Relaxed structures: NbWIr3Co3

In NbWIr3Co3, one Ir atom in 12 (site 1 of 2) was replaced by Cu, Ru or Rh. All runs used one cell of 32 atoms, in which the atoms and the lattice relaxed.

NbWIr3Co3 (Amm2), spin-polarized, relaxed in r2SCAN:
{"group": "Amm2", "cell": {"a": 4.314, "b": 5.408, "c": 9.216}, "sites": [["Co", "2b", 0.5, 0, 0.1655], ["Co", "4d", 0, 0.2375, 0.0848], ["Ir", "2a", 0, 0, 0.8361], ["Ir", "4e", 0.5, 0.2479, 0.9198], ["Nb", "2b", 0.5, 0, 0.6617], ["W", "2a", 0, 0, 0.3277]]}

NbWIr3Co3 (Amm2), spin-polarized, relaxed in PBEsol:
{"group": "Amm2", "cell": {"a": 4.264, "b": 5.369, "c": 9.153}, "sites": [["Co", "2b", 0.5, 0, 0.163], ["Co", "4d", 0, 0.2348, 0.0852], ["Ir", "2a", 0, 0, 0.8368], ["Ir", "4e", 0.5, 0.2481, 0.9211], ["Nb", "2b", 0.5, 0, 0.6626], ["W", "2a", 0, 0, 0.3249]]}

Cu substituting for Ir (site 1 of 2) in NbWIr3Co3 (Amm2), 1 in 12, spin-polarized, relaxed in r2SCAN:
{"group": "Cmm2", "cell": {"a": 8.592, "b": 10.812, "c": 9.199}, "sites": [["Co", "4c", 0.25, 0.25, 0.3342], ["Co", "4d", 0.2489, 0, 0.8358], ["Co", "4e", 0, 0.1181, 0.9173], ["Co", "4e", 0, 0.1313, 0.4129], ["Co", "4e", 0, 0.3691, 0.415], ["Co", "4e", 0, 0.3826, 0.9158], ["Cu", "2a", 0, 0, 0.1649], ["Ir", "2b", 0, 0.5, 0.1653], ["Ir", "4e", 0, 0.2502, 0.663], ["Ir", "8f", 0.2471, 0.1234, 0.0809], ["Ir", "8f", 0.2496, 0.1258, 0.5796], ["Nb", "4c", 0.25, 0.25, 0.8381], ["Nb", "4d", 0.2481, 0.5, 0.3383], ["W", "2a", 0, 0, 0.6732], ["W", "2b", 0, 0.5, 0.6722], ["W", "4e", 0, 0.2505, 0.1707]]}

Cu substituting for Ir (site 1 of 2) in NbWIr3Co3 (Amm2), 1 in 12, spin-polarized, relaxed in PBEsol:
{"group": "Cmm2", "cell": {"a": 8.498, "b": 10.738, "c": 9.138}, "sites": [["Co", "4c", 0.25, 0.25, 0.3363], ["Co", "4d", 0.2476, 0, 0.8378], ["Co", "4e", 0, 0.1179, 0.9145], ["Co", "4e", 0, 0.133, 0.4136], ["Co", "4e", 0, 0.3685, 0.4143], ["Co", "4e", 0, 0.3827, 0.9148], ["Cu", "2a", 0, 0, 0.1616], ["Ir", "2b", 0, 0.5, 0.1647], ["Ir", "4e", 0, 0.2505, 0.6637], ["Ir", "8f", 0.2474, 0.1233, 0.0805], ["Ir", "8f", 0.2497, 0.126, 0.5785], ["Nb", "4c", 0.25, 0.25, 0.8388], ["Nb", "4d", 0.2495, 0, 0.3373], ["W", "2a", 0, 0, 0.6739], ["W", "2b", 0, 0.5, 0.6752], ["W", "4e", 0, 0.2496, 0.1733]]}

Cu substituting for Ir (site 1 of 2) in NbWIr3Co3 (Amm2), 1 in 12, spin-polarized, relaxed in HSE06 (doubtful):
{"group": "Cmm2", "cell": {"a": 8.661, "b": 10.893, "c": 9.249}, "sites": [["Co", "4c", 0.25, 0.25, 0.334], ["Co", "4d", 0.2463, 0, 0.8353], ["Co", "4e", 0, 0.1193, 0.9158], ["Co", "4e", 0, 0.1379, 0.4081], ["Co", "4e", 0, 0.3725, 0.417], ["Co", "4e", 0, 0.3848, 0.9156], ["Cu", "2a", 0, 0, 0.1696], ["Ir", "2b", 0, 0.5, 0.168], ["Ir", "4e", 0, 0.2505, 0.6672], ["Ir", "8f", 0.2469, 0.1232, 0.0827], ["Ir", "8f", 0.2496, 0.1268, 0.5822], ["Nb", "4c", 0.25, 0.25, 0.8403], ["Nb", "4d", 0.2475, 0.5, 0.342], ["W", "2a", 0, 0, 0.6643], ["W", "2b", 0, 0.5, 0.667], ["W", "4e", 0, 0.2536, 0.1601]]}

Ru substituting for Ir (site 1 of 2) in NbWIr3Co3 (Amm2), 1 in 12, spin-polarized, relaxed in r2SCAN:
{"group": "Cmm2", "cell": {"a": 8.627, "b": 10.795, "c": 9.218}, "sites": [["Co", "4c", 0.25, 0.25, 0.3348], ["Co", "4d", 0.2496, 0, 0.8351], ["Co", "4e", 0, 0.119, 0.9148], ["Co", "4e", 0, 0.1316, 0.4158], ["Co", "4e", 0, 0.3694, 0.4154], ["Co", "4e", 0, 0.3817, 0.9148], ["Ir", "2b", 0, 0.5, 0.1635], ["Ir", "4e", 0, 0.2501, 0.6635], ["Ir", "8f", 0.2496, 0.1239, 0.0803], ["Ir", "8f", 0.25, 0.3741, 0.5804], ["Nb", "4c", 0.25, 0.25, 0.8383], ["Nb", "4d", 0.2475, 0, 0.3372], ["Ru", "2a", 0, 0, 0.1642], ["W", "2a", 0, 0, 0.6724], ["W", "2b", 0, 0.5, 0.6726], ["W", "4e", 0, 0.2486, 0.1726]]}

Ru substituting for Ir (site 1 of 2) in NbWIr3Co3 (Amm2), 1 in 12, spin-polarized, relaxed in PBEsol:
{"group": "Cmm2", "cell": {"a": 8.523, "b": 10.721, "c": 9.156}, "sites": [["Co", "4c", 0.25, 0.25, 0.337], ["Co", "4d", 0.2494, 0, 0.8376], ["Co", "4e", 0, 0.1173, 0.9148], ["Co", "4e", 0, 0.1329, 0.4152], ["Co", "4e", 0, 0.3679, 0.4148], ["Co", "4e", 0, 0.3831, 0.9144], ["Ir", "2b", 0, 0.5, 0.1633], ["Ir", "4e", 0, 0.2503, 0.6632], ["Ir", "8f", 0.2495, 0.124, 0.079], ["Ir", "8f", 0.2499, 0.1259, 0.5788], ["Nb", "4c", 0.25, 0.25, 0.8374], ["Nb", "4d", 0.2477, 0, 0.3363], ["Ru", "2a", 0, 0, 0.1636], ["W", "2a", 0, 0, 0.6752], ["W", "2b", 0, 0.5, 0.6752], ["W", "4e", 0, 0.2487, 0.1749]]}

Ru substituting for Ir (site 1 of 2) in NbWIr3Co3 (Amm2), 1 in 12, spin-polarized, relaxed in HSE06 (doubtful):
{"group": "Cmm2", "cell": {"a": 8.662, "b": 10.852, "c": 9.276}, "sites": [["Co", "4c", 0.25, 0.25, 0.3341], ["Co", "4d", 0.2486, 0, 0.8339], ["Co", "4e", 0, 0.1186, 0.9154], ["Co", "4e", 0, 0.1401, 0.4118], ["Co", "4e", 0, 0.3735, 0.4174], ["Co", "4e", 0, 0.3833, 0.9155], ["Ir", "2b", 0, 0.5, 0.1666], ["Ir", "4e", 0, 0.2509, 0.6675], ["Ir", "8f", 0.2488, 0.1267, 0.5814], ["Ir", "8f", 0.2496, 0.1232, 0.0815], ["Nb", "4c", 0.25, 0.25, 0.8393], ["Nb", "4d", 0.2469, 0, 0.3375], ["Ru", "2a", 0, 0, 0.1679], ["W", "2a", 0, 0, 0.6691], ["W", "2b", 0, 0.5, 0.6685], ["W", "4e", 0, 0.2498, 0.1658]]}

Rh substituting for Ir (site 1 of 2) in NbWIr3Co3 (Amm2), 1 in 12, spin-polarized, relaxed in r2SCAN:
{"group": "Cmm2", "cell": {"a": 8.62, "b": 10.815, "c": 9.213}, "sites": [["Co", "4c", 0.25, 0.25, 0.3343], ["Co", "4d", 0.2495, 0, 0.8348], ["Co", "4e", 0, 0.1188, 0.9155], ["Co", "4e", 0, 0.1316, 0.4152], ["Co", "4e", 0, 0.3693, 0.4151], ["Co", "4e", 0, 0.3815, 0.9153], ["Ir", "2b", 0, 0.5, 0.1644], ["Ir", "4e", 0, 0.2502, 0.6638], ["Ir", "8f", 0.2495, 0.1237, 0.0803], ["Ir", "8f", 0.2499, 0.126, 0.5801], ["Nb", "4c", 0.25, 0.25, 0.8385], ["Nb", "4d", 0.2498, 0, 0.3379], ["Rh", "2a", 0, 0, 0.1647], ["W", "2a", 0, 0, 0.6724], ["W", "2b", 0, 0.5, 0.6724], ["W", "4e", 0, 0.2501, 0.1718]]}

Rh substituting for Ir (site 1 of 2) in NbWIr3Co3 (Amm2), 1 in 12, spin-polarized, relaxed in PBEsol:
{"group": "Cmm2", "cell": {"a": 8.518, "b": 10.735, "c": 9.148}, "sites": [["Co", "4c", 0.25, 0.25, 0.3368], ["Co", "4d", 0.2494, 0, 0.8373], ["Co", "4e", 0, 0.1176, 0.9148], ["Co", "4e", 0, 0.1332, 0.4151], ["Co", "4e", 0, 0.3679, 0.4147], ["Co", "4e", 0, 0.3827, 0.915], ["Ir", "2b", 0, 0.5, 0.1636], ["Ir", "4e", 0, 0.2502, 0.6632], ["Ir", "8f", 0.2494, 0.1238, 0.079], ["Ir", "8f", 0.25, 0.1259, 0.5787], ["Nb", "4c", 0.25, 0.25, 0.8377], ["Nb", "4d", 0.2492, 0, 0.337], ["Rh", "2a", 0, 0, 0.1634], ["W", "2a", 0, 0, 0.6747], ["W", "2b", 0, 0.5, 0.6752], ["W", "4e", 0, 0.2498, 0.1746]]}
